Computed properties of AgAlClBr3 (P1)

AgAlClBr3 was modelled from CuGaClBr3 (P1) by replacing Cu by Ag, then replacing Ga by Al.

Method
r2SCAN: meta-GGA DFT (VASP), gave the structure
HSE06: hybrid DFT (VASP), relaxed for itself
PBEsol: plane-wave DFT (GPAW), relaxed for itself

Computing times, on virtual CPUs of a shared AMD EPYC server
Method | k-points | One run
r2SCAN (VASP) | 5×5×5 | not given
r2SCAN (GPAW) | 5×5×5 | 4.5 min on 6 CPUs
PBEsol (GPAW) | 5×5×5 | 6.1 min on 2 CPUs
SCAN+rVV10 (VASP) | 5×5×5 | not given
MS2 (VASP) | 5×5×5 | not given
HSE06 (VASP) | 3×3×3 | not given
DD-r2SCANH (VASP) | 3×3×3 | not given
One run is the wall time to compute the 6-atom cell from scratch, at fixed geometry with those k-points, plus any analysis of its bands, orbitals and charges, which differs between methods. One run of DD-r2SCANH (VASP) leaves out the run for its permittivity. Semilocal runs correct the energies, forces and stresses of HSE06 (VASP) for a coarse k-mesh, and a single run's time leaves them out.

The formation energy's elemental references include the Br2 molecule. The HSE06 k-mesh is coarse, which can put its gap about 0.05 eV off.

Structure
Triclinic, P1 (No. 1), with a = 5.962 Å, b = 6.022 Å, c = 6.766 Å, α = 116.1°, β = 114.5°, γ = 91.8°
Cl (0.829, 0.911, 0.256)
Ag (0.999, 0.998, 0.985)
Al (0.754, 0.245, 0.492)
Br (0.621, 0.152, 0.730), (0.437, 0.378, 0.264), (0.125, 0.575, 0.743)

Stability
At 0 K, the machine-learned potential PET-MAD-S 1.6 finds no imaginary vibration in a supercell of 48 atoms.

Properties
Property | Method and value
Band gap (eV) | r2SCAN gives 3.81, HSE06 gives 4.70, PBEsol gives 3.14
Formation energy (eV/atom) | r2SCAN gives −1.219, HSE06 gives −1.166, PBEsol gives −1.047
Volume per atom (Å³) | r2SCAN gives 31.91, HSE06 gives 35.11, PBEsol gives 31.05
Harmonic-mean electron mass (m_e) | r2SCAN gives 0.406, HSE06 gives 0.429, PBEsol gives 0.374
Harmonic-mean hole mass (m_e) | HSE06 gives 2.08, PBEsol gives 2.00

In r2SCAN the gap is indirect; the valence edge is mainly Br p and Ag d; the conduction edge is mainly Ag s and Br s. The hybrid DD-r2SCANH in the program VASP disagrees on the band gap, giving 6.16 eV. Local-orbital PBEsol in the program SIESTA disagrees on the volume per atom, giving 28.39 Å³.